Relaxed structures: Zr5NbC5

In Zr5NbC5, one Zr atom in 15 (site 1 of 3) was replaced by Na, Mo or Hf. All runs used one cell of 33 atoms, in which the atoms and the lattice relaxed.

Na substituting for Zr (site 1 of 3) in Zr5NbC5 (C2/m), 1 in 15, relaxed in r2SCAN:
{"group": "P-1", "cell": {"a": 7.372, "b": 8.119, "c": 8.712, "alpha": 107.45, "beta": 90.22, "gamma": 111.79}, "sites": [["C", "1c", 0, 0.5, 0], ["C", "2i", 0.0577, 0.3911, 0.6133], ["C", "2i", 0.1131, 0.2911, 0.2314], ["C", "2i", 0.2252, 0.0558, 0.443], ["C", "2i", 0.288, 0.9382, 0.0549], ["C", "2i", 0.3317, 0.8333, 0.6686], ["C", "2i", 0.3901, 0.7256, 0.2802], ["C", "2i", 0.443, 0.6123, 0.887], ["Na", "1a", 0, 0, 0], ["Nb", "1f", 0.5, 0, 0.5], ["Nb", "2i", 0.1677, 0.6641, 0.832], ["Zr", "2i", 0.046, 0.874, 0.6011], ["Zr", "2i", 0.1192, 0.7752, 0.219], ["Zr", "2i", 0.2162, 0.5627, 0.4465], ["Zr", "2i", 0.2831, 0.457, 0.0691], ["Zr", "2i", 0.3342, 0.3329, 0.6653], ["Zr", "2i", 0.3794, 0.2057, 0.2639], ["Zr", "2i", 0.4449, 0.1054, 0.8886]]}

Na substituting for Zr (site 1 of 3) in Zr5NbC5 (C2/m), 1 in 15, relaxed in PBEsol (doubtful: it relaxed to a cell whose proportions differ from the given one's by over 8%):
{"group": "P-1", "cell": {"a": 7.31, "b": 8.049, "c": 8.633, "alpha": 107.41, "beta": 90.23, "gamma": 111.83}, "sites": [["C", "1c", 0, 0.5, 0], ["C", "2i", 0.0576, 0.3911, 0.6134], ["C", "2i", 0.113, 0.2905, 0.2309], ["C", "2i", 0.225, 0.0554, 0.4431], ["C", "2i", 0.2876, 0.938, 0.0544], ["C", "2i", 0.3321, 0.8333, 0.6683], ["C", "2i", 0.39, 0.7259, 0.2803], ["C", "2i", 0.443, 0.6123, 0.8875], ["Na", "1a", 0, 0, 0], ["Nb", "1f", 0.5, 0, 0.5], ["Nb", "2i", 0.1676, 0.6643, 0.8324], ["Zr", "2i", 0.0469, 0.875, 0.6013], ["Zr", "2i", 0.1184, 0.775, 0.2192], ["Zr", "2i", 0.2165, 0.5626, 0.4467], ["Zr", "2i", 0.2829, 0.4566, 0.0683], ["Zr", "2i", 0.3354, 0.334, 0.6643], ["Zr", "2i", 0.3801, 0.2064, 0.2646], ["Zr", "2i", 0.4448, 0.1058, 0.8883]]}

Na substituting for Zr (site 1 of 3) in Zr5NbC5 (C2/m), 1 in 15, relaxed in HSE06:
{"group": "P-1", "cell": {"a": 7.337, "b": 8.081, "c": 8.67, "alpha": 107.46, "beta": 90.22, "gamma": 111.8}, "sites": [["C", "1c", 0, 0.5, 0], ["C", "2i", 0.0584, 0.3914, 0.6138], ["C", "2i", 0.1132, 0.2915, 0.2317], ["C", "2i", 0.2253, 0.0558, 0.4431], ["C", "2i", 0.288, 0.9378, 0.0548], ["C", "2i", 0.332, 0.8329, 0.6685], ["C", "2i", 0.3905, 0.7259, 0.2804], ["C", "2i", 0.4425, 0.6121, 0.8867], ["Na", "1a", 0, 0, 0], ["Nb", "1f", 0.5, 0, 0.5], ["Nb", "2i", 0.1681, 0.6637, 0.8316], ["Zr", "2i", 0.0456, 0.8737, 0.6011], ["Zr", "2i", 0.1195, 0.7754, 0.219], ["Zr", "2i", 0.2158, 0.5626, 0.4464], ["Zr", "2i", 0.2831, 0.4571, 0.0695], ["Zr", "2i", 0.3345, 0.3327, 0.6651], ["Zr", "2i", 0.3792, 0.2052, 0.2635], ["Zr", "2i", 0.4448, 0.1053, 0.8888]]}

Mo substituting for Zr (site 1 of 3) in Zr5NbC5 (C2/m), 1 in 15, relaxed in r2SCAN:
{"group": "P-1", "cell": {"a": 7.317, "b": 8.036, "c": 8.701, "alpha": 108.21, "beta": 90.37, "gamma": 111.13}, "sites": [["C", "1c", 0, 0.5, 0], ["C", "2i", 0.0556, 0.3903, 0.6117], ["C", "2i", 0.1021, 0.2679, 0.2127], ["C", "2i", 0.2273, 0.0559, 0.4462], ["C", "2i", 0.2724, 0.9414, 0.0514], ["C", "2i", 0.3332, 0.8325, 0.6665], ["C", "2i", 0.3864, 0.7236, 0.2778], ["C", "2i", 0.4399, 0.6108, 0.8872], ["Mo", "1a", 0, 0, 0], ["Nb", "1f", 0.5, 0, 0.5], ["Nb", "2i", 0.1678, 0.6702, 0.8334], ["Zr", "2i", 0.0509, 0.8818, 0.6043], ["Zr", "2i", 0.1122, 0.7739, 0.2198], ["Zr", "2i", 0.2131, 0.5574, 0.4423], ["Zr", "2i", 0.2825, 0.4522, 0.0619], ["Zr", "2i", 0.3395, 0.3385, 0.6615], ["Zr", "2i", 0.3774, 0.2068, 0.2639], ["Zr", "2i", 0.4512, 0.1077, 0.8884]]}

Mo substituting for Zr (site 1 of 3) in Zr5NbC5 (C2/m), 1 in 15, relaxed in PBEsol (doubtful: it relaxed to a cell whose proportions differ from the given one's by over 8%):
{"group": "P-1", "cell": {"a": 7.253, "b": 7.967, "c": 8.625, "alpha": 108.21, "beta": 90.37, "gamma": 111.13}, "sites": [["C", "1c", 0, 0.5, 0], ["C", "2i", 0.0558, 0.3904, 0.6118], ["C", "2i", 0.1024, 0.2678, 0.2127], ["C", "2i", 0.2269, 0.0557, 0.446], ["C", "2i", 0.2713, 0.9417, 0.0512], ["C", "2i", 0.3334, 0.8323, 0.6663], ["C", "2i", 0.3862, 0.7237, 0.2778], ["C", "2i", 0.44, 0.6111, 0.8874], ["Mo", "1a", 0, 0, 0], ["Nb", "1f", 0.5, 0, 0.5], ["Nb", "2i", 0.1676, 0.6695, 0.8334], ["Zr", "2i", 0.0515, 0.8824, 0.6049], ["Zr", "2i", 0.1119, 0.7741, 0.2202], ["Zr", "2i", 0.2136, 0.5568, 0.4421], ["Zr", "2i", 0.2822, 0.4516, 0.0612], ["Zr", "2i", 0.3396, 0.3382, 0.6616], ["Zr", "2i", 0.3782, 0.2077, 0.2647], ["Zr", "2i", 0.4512, 0.1078, 0.8883]]}

Mo substituting for Zr (site 1 of 3) in Zr5NbC5 (C2/m), 1 in 15, relaxed in HSE06:
{"group": "P-1", "cell": {"a": 7.282, "b": 7.993, "c": 8.655, "alpha": 108.18, "beta": 90.37, "gamma": 111.14}, "sites": [["C", "1c", 0, 0.5, 0], ["C", "2i", 0.0558, 0.3903, 0.6123], ["C", "2i", 0.1023, 0.2685, 0.2131], ["C", "2i", 0.2275, 0.056, 0.4465], ["C", "2i", 0.2725, 0.9411, 0.0511], ["C", "2i", 0.3333, 0.8323, 0.6663], ["C", "2i", 0.3871, 0.724, 0.278], ["C", "2i", 0.4396, 0.6103, 0.8872], ["Mo", "1a", 0, 0, 0], ["Nb", "1f", 0.5, 0, 0.5], ["Nb", "2i", 0.1676, 0.6698, 0.8333], ["Zr", "2i", 0.0506, 0.8812, 0.604], ["Zr", "2i", 0.1126, 0.7742, 0.2195], ["Zr", "2i", 0.2128, 0.5571, 0.4421], ["Zr", "2i", 0.2827, 0.4526, 0.0624], ["Zr", "2i", 0.3395, 0.3387, 0.6613], ["Zr", "2i", 0.3773, 0.2066, 0.2637], ["Zr", "2i", 0.4516, 0.1073, 0.8887]]}

Hf substituting for Zr (site 1 of 3) in Zr5NbC5 (C2/m), 1 in 15, relaxed in r2SCAN:
{"group": "P-1", "cell": {"a": 7.369, "b": 8.08, "c": 8.715, "alpha": 108.0, "beta": 90.12, "gamma": 111.5}, "sites": [["C", "1c", 0, 0.5, 0], ["C", "2i", 0.0556, 0.3915, 0.6127], ["C", "2i", 0.1055, 0.2748, 0.2185], ["C", "2i", 0.2264, 0.0561, 0.4462], ["C", "2i", 0.2756, 0.9425, 0.0533], ["C", "2i", 0.3334, "5/6", 0.6666], ["C", "2i", 0.3885, 0.7245, 0.2793], ["C", "2i", 0.4402, 0.6107, 0.8872], ["Hf", "1a", 0, 0, 0], ["Nb", "1f", 0.5, 0, 0.5], ["Nb", "2i", 0.1667, 0.6669, 0.8332], ["Zr", "2i", 0.0491, 0.8775, 0.6014], ["Zr", "2i", 0.1177, 0.7731, 0.2215], ["Zr", "2i", 0.215, 0.5598, 0.4447], ["Zr", "2i", 0.2842, 0.4558, 0.0652], ["Zr", "2i", 0.3339, 0.3337, 0.6663], ["Zr", "2i", 0.3816, 0.2102, 0.2674], ["Zr", "2i", 0.4519, 0.1065, 0.8882]]}

Hf substituting for Zr (site 1 of 3) in Zr5NbC5 (C2/m), 1 in 15, relaxed in PBEsol (doubtful: it relaxed to a cell whose proportions differ from the given one's by over 8%):
{"group": "P-1", "cell": {"a": 7.304, "b": 8.011, "c": 8.64, "alpha": 107.98, "beta": 90.13, "gamma": 111.49}, "sites": [["C", "1c", 0, 0.5, 0], ["C", "2i", 0.0558, 0.3917, 0.6129], ["C", "2i", 0.106, 0.2755, 0.2191], ["C", "2i", 0.2262, 0.0558, 0.4459], ["C", "2i", 0.2757, 0.9422, 0.0532], ["C", "2i", 0.3335, 0.8333, 0.6666], ["C", "2i", 0.3888, 0.7247, 0.2795], ["C", "2i", 0.4404, 0.611, 0.8875], ["Hf", "1a", 0, 0, 0], ["Nb", "1f", 0.5, 0, 0.5], ["Nb", "2i", 0.1667, 0.6668, 0.8332], ["Zr", "2i", 0.0495, 0.8781, 0.602], ["Zr", "2i", 0.1172, 0.7735, 0.2215], ["Zr", "2i", 0.2156, 0.5594, 0.4447], ["Zr", "2i", 0.2838, 0.4551, 0.0646], ["Zr", "2i", 0.3338, 0.3336, 0.6663], ["Zr", "2i", 0.3821, 0.2109, 0.268], ["Zr", "2i", 0.4514, 0.1068, 0.8882]]}

Hf substituting for Zr (site 1 of 3) in Zr5NbC5 (C2/m), 1 in 15, relaxed in HSE06:
{"group": "P-1", "cell": {"a": 7.337, "b": 8.043, "c": 8.672, "alpha": 107.99, "beta": 90.12, "gamma": 111.53}, "sites": [["C", "1c", 0, 0.5, 0], ["C", "2i", 0.056, 0.3918, 0.6131], ["C", "2i", 0.106, 0.2756, 0.2192], ["C", "2i", 0.2264, 0.0562, 0.4461], ["C", "2i", 0.2758, 0.9421, 0.0531], ["C", "2i", 0.3334, 0.8334, 0.6667], ["C", "2i", 0.389, 0.7248, 0.2797], ["C", "2i", 0.4402, 0.6107, 0.8871], ["Hf", "1a", 0, 0, 0], ["Nb", "1f", 0.5, 0, 0.5], ["Nb", "2i", 0.1667, 0.6667, 0.8332], ["Zr", "2i", 0.0489, 0.877, 0.6011], ["Zr", "2i", 0.1182, 0.773, 0.2215], ["Zr", "2i", 0.2147, 0.56, 0.4448], ["Zr", "2i", 0.2844, 0.4563, 0.0656], ["Zr", "2i", 0.3337, 0.3335, 0.6664], ["Zr", "2i", 0.3817, 0.21, 0.2673], ["Zr", "2i", 0.4522, 0.1063, 0.8882]]}
